Crystal record: La4Fe3O10 (I4/mmm)

La4Fe3O10 was derived from La4Ni3O10 (I4/mmm) by replacing Ni by Fe.

Structure relaxed by PBEsol in the program VASP. Also run on that structure: r2SCAN (VASP). Relaxed separately: the machine-learned potential MACE-MPA-0.

Computing times, on virtual CPUs of a shared server
Method | k-points | Work | Runs | Total CPU time
PBEsol (VASP) | 9×9×9 | 4 cells of 17 atoms, relaxed | 31 | 26 h
MACE-MPA-0 | n/a | 4 cells of 17 atoms, relaxed, some with phonons | 98 | 0.7 min
This crystal was computed as one of a series. A total includes any relaxation, mostly from another method's geometry, and further runs for band edges, spin states, other properties or references, whose cells and meshes can differ.

A machine-learned potential finds that this structure, once disturbed, distorts and gains at least 35 meV per atom. The density of states is a broadened average over interpolated bands, and can be 20% or more from the value at the Fermi level itself. In a related crystal, the spin moment per atom still moved on a denser k-mesh. PBEsol often misses the gap of magnetic compounds like this one. Bulk La4Fe3O10 was computed with parallel spins. At its relaxed geometry under PBEsol, one antiparallel start ends about 65 meV per magnetic atom higher, and no other order was tried.

Tetragonal, I4/mmm (No. 139), with a = 3.790 Å, c = 28.154 Å
O 4e (0, 0, 0.2176), 8g (0, 1/2, 0.1390), 4e (0, 0, 0.0679), 4c (0, 1/2, 0)
Fe 4e (0, 0, 0.1388), 2a (0, 0, 0)
La 4e (0, 0, 0.3010), 4e (0, 0, 0.4336)

Method | Formation energy (eV/atom) | Spin moment per atom (μB) | Volume per atom (Å³) | Density of states within 0.4 eV of E_F (states/eV per atom)
PBEsol | −2.618 | 0.49 | 11.89 | 0.46
MACE-MPA-0 | n/a | n/a | 13.10 | n/a
r2SCAN | n/a | 0.65 | n/a | 0.34

It has no band gap in PBEsol, and the states at the Fermi level are mainly Fe d.

At 0 K, MACE-MPA-0 finds it unstable, with imaginary vibration at the zone centre (down to 87i cm⁻¹).